Relaxed structures: VIr2Zn

Biaxial strain was applied to VIr2Zn in the (001) plane. Positive strain is tensile. The atoms and the rest of the lattice relaxed, so that the only stress is the imposed one.

VIr2Zn (P4/mmm), relaxed in OFR2 (VASP):
{"group": "P4/mmm", "cell": {"a": 2.81, "c": 6.88}, "sites": [["Ir", "2h", 0.5, 0.5, 0.2413], ["V", "1a", 0, 0, 0], ["Zn", "1b", 0, 0, 0.5]]}

VIr2Zn (P4/mmm), -2% biaxial strain in the (001) plane, relaxed in r2SCAN (our DFT code):
{"group": "P4/mmm", "cell": {"a": 2.769, "c": 7.051}, "sites": [["Ir", "2h", 0.5, 0.5, 0.2407], ["V", "1a", 0, 0, 0], ["Zn", "1b", 0, 0, 0.5]]}

VIr2Zn (P4/mmm), -2% biaxial strain in the (001) plane, relaxed in PBEsol (our DFT code):
{"group": "P4/mmm", "cell": {"a": 2.739, "c": 7.121}, "sites": [["Ir", "2h", 0.5, 0.5, 0.241], ["V", "1a", 0, 0, 0], ["Zn", "1b", 0, 0, 0.5]]}

VIr2Zn (P4/mmm), -2% biaxial strain in the (001) plane, relaxed in AM05 (VASP):
{"group": "P4/mmm", "cell": {"a": 2.736, "c": 7.112}, "sites": [["Ir", "2h", 0.5, 0.5, 0.2409], ["V", "1a", 0, 0, 0], ["Zn", "1b", 0, 0, 0.5]]}

VIr2Zn (P4/mmm), -2% biaxial strain in the (001) plane, relaxed in OFR2 (VASP):
{"group": "P4/mmm", "cell": {"a": 2.754, "c": 7.085}, "sites": [["Ir", "2h", 0.5, 0.5, 0.2407], ["V", "1a", 0, 0, 0], ["Zn", "1b", 0, 0, 0.5]]}

VIr2Zn (P4/mmm), -2% biaxial strain in the (001) plane, relaxed in HSE06 (our DFT code):
{"group": "P4/mmm", "cell": {"a": 2.779, "c": 6.986}, "sites": [["Ir", "2h", 0.5, 0.5, 0.2361], ["V", "1a", 0, 0, 0], ["Zn", "1b", 0, 0, 0.5]]}

VIr2Zn (P4/mmm), -1% biaxial strain in the (001) plane, relaxed in r2SCAN (our DFT code):
{"group": "P4/mmm", "cell": {"a": 2.797, "c": 6.946}, "sites": [["Ir", "2h", 0.5, 0.5, 0.241], ["V", "1a", 0, 0, 0], ["Zn", "1b", 0, 0, 0.5]]}

VIr2Zn (P4/mmm), -1% biaxial strain in the (001) plane, relaxed in PBEsol (our DFT code):
{"group": "P4/mmm", "cell": {"a": 2.767, "c": 7.015}, "sites": [["Ir", "2h", 0.5, 0.5, 0.241], ["V", "1a", 0, 0, 0], ["Zn", "1b", 0, 0, 0.5]]}

VIr2Zn (P4/mmm), -1% biaxial strain in the (001) plane, relaxed in AM05 (VASP):
{"group": "P4/mmm", "cell": {"a": 2.764, "c": 7.007}, "sites": [["Ir", "2h", 0.5, 0.5, 0.2409], ["V", "1a", 0, 0, 0], ["Zn", "1b", 0, 0, 0.5]]}

VIr2Zn (P4/mmm), -1% biaxial strain in the (001) plane, relaxed in OFR2 (VASP):
{"group": "P4/mmm", "cell": {"a": 2.782, "c": 6.984}, "sites": [["Ir", "2h", 0.5, 0.5, 0.2409], ["V", "1a", 0, 0, 0], ["Zn", "1b", 0, 0, 0.5]]}

VIr2Zn (P4/mmm), -1% biaxial strain in the (001) plane, relaxed in HSE06 (our DFT code):
{"group": "P4/mmm", "cell": {"a": 2.807, "c": 6.901}, "sites": [["Ir", "2h", 0.5, 0.5, 0.2365], ["V", "1a", 0, 0, 0], ["Zn", "1b", 0, 0, 0.5]]}

VIr2Zn (P4/mmm), +1% biaxial strain in the (001) plane, relaxed in r2SCAN (our DFT code):
{"group": "P4/mmm", "cell": {"a": 2.854, "c": 6.761}, "sites": [["Ir", "2h", 0.5, 0.5, 0.2423], ["V", "1a", 0, 0, 0], ["Zn", "1b", 0, 0, 0.5]]}

VIr2Zn (P4/mmm), +1% biaxial strain in the (001) plane, relaxed in PBEsol (our DFT code):
{"group": "P4/mmm", "cell": {"a": 2.822, "c": 6.817}, "sites": [["Ir", "2h", 0.5, 0.5, 0.2419], ["V", "1a", 0, 0, 0], ["Zn", "1b", 0, 0, 0.5]]}

VIr2Zn (P4/mmm), +1% biaxial strain in the (001) plane, relaxed in AM05 (VASP):
{"group": "P4/mmm", "cell": {"a": 2.82, "c": 6.807}, "sites": [["Ir", "2h", 0.5, 0.5, 0.2418], ["V", "1a", 0, 0, 0], ["Zn", "1b", 0, 0, 0.5]]}

VIr2Zn (P4/mmm), +1% biaxial strain in the (001) plane, relaxed in OFR2 (VASP):
{"group": "P4/mmm", "cell": {"a": 2.838, "c": 6.787}, "sites": [["Ir", "2h", 0.5, 0.5, 0.2419], ["V", "1a", 0, 0, 0], ["Zn", "1b", 0, 0, 0.5]]}

VIr2Zn (P4/mmm), +1% biaxial strain in the (001) plane, relaxed in HSE06 (our DFT code):
{"group": "P4/mmm", "cell": {"a": 2.864, "c": 6.731}, "sites": [["Ir", "2h", 0.5, 0.5, 0.2378], ["V", "1a", 0, 0, 0], ["Zn", "1b", 0, 0, 0.5]]}

VIr2Zn (P4/mmm), +2% biaxial strain in the (001) plane, relaxed in r2SCAN (our DFT code):
{"group": "P4/mmm", "cell": {"a": 2.882, "c": 6.67}, "sites": [["Ir", "2h", 0.5, 0.5, 0.2434], ["V", "1a", 0, 0, 0], ["Zn", "1b", 0, 0, 0.5]]}

VIr2Zn (P4/mmm), +2% biaxial strain in the (001) plane, relaxed in PBEsol (our DFT code):
{"group": "P4/mmm", "cell": {"a": 2.85, "c": 6.723}, "sites": [["Ir", "2h", 0.5, 0.5, 0.2427], ["V", "1a", 0, 0, 0], ["Zn", "1b", 0, 0, 0.5]]}

VIr2Zn (P4/mmm), +2% biaxial strain in the (001) plane, relaxed in AM05 (VASP):
{"group": "P4/mmm", "cell": {"a": 2.848, "c": 6.713}, "sites": [["Ir", "2h", 0.5, 0.5, 0.2426], ["V", "1a", 0, 0, 0], ["Zn", "1b", 0, 0, 0.5]]}

VIr2Zn (P4/mmm), +2% biaxial strain in the (001) plane, relaxed in OFR2 (VASP):
{"group": "P4/mmm", "cell": {"a": 2.866, "c": 6.696}, "sites": [["Ir", "2h", 0.5, 0.5, 0.2429], ["V", "1a", 0, 0, 0], ["Zn", "1b", 0, 0, 0.5]]}

VIr2Zn (P4/mmm), +2% biaxial strain in the (001) plane, relaxed in HSE06 (our DFT code):
{"group": "P4/mmm", "cell": {"a": 2.892, "c": 6.643}, "sites": [["Ir", "2h", 0.5, 0.5, 0.2391], ["V", "1a", 0, 0, 0], ["Zn", "1b", 0, 0, 0.5]]}

VIr2Zn (P4/mmm), +2% biaxial strain in the (001) plane, other dimensions held, relaxed in r2SCAN (our DFT code):
{"group": "P4/mmm", "cell": {"a": 2.882, "c": 6.851}, "sites": [["Ir", "2h", 0.5, 0.5, 0.2399], ["V", "1a", 0, 0, 0], ["Zn", "1b", 0, 0, 0.5]]}

VIr2Zn (P4/mmm), +2% biaxial strain in the (001) plane, other dimensions held, relaxed in PBEsol (our DFT code):
{"group": "P4/mmm", "cell": {"a": 2.85, "c": 6.914}, "sites": [["Ir", "2h", 0.5, 0.5, 0.2394], ["V", "1a", 0, 0, 0], ["Zn", "1b", 0, 0, 0.5]]}

VIr2Zn (P4/mmm), +2% biaxial strain in the (001) plane, other dimensions held, relaxed in AM05 (VASP):
{"group": "P4/mmm", "cell": {"a": 2.848, "c": 6.905}, "sites": [["Ir", "2h", 0.5, 0.5, 0.2393], ["V", "1a", 0, 0, 0], ["Zn", "1b", 0, 0, 0.5]]}

VIr2Zn (P4/mmm), +2% biaxial strain in the (001) plane, other dimensions held, relaxed in OFR2 (VASP):
{"group": "P4/mmm", "cell": {"a": 2.866, "c": 6.88}, "sites": [["Ir", "2h", 0.5, 0.5, 0.2394], ["V", "1a", 0, 0, 0], ["Zn", "1b", 0, 0, 0.5]]}

VIr2Zn (P4/mmm), +2% biaxial strain in the (001) plane, other dimensions held, relaxed in HSE06 (our DFT code):
{"group": "P4/mmm", "cell": {"a": 2.892, "c": 6.811}, "sites": [["Ir", "2h", 0.5, 0.5, 0.2352], ["V", "1a", 0, 0, 0], ["Zn", "1b", 0, 0, 0.5]]}
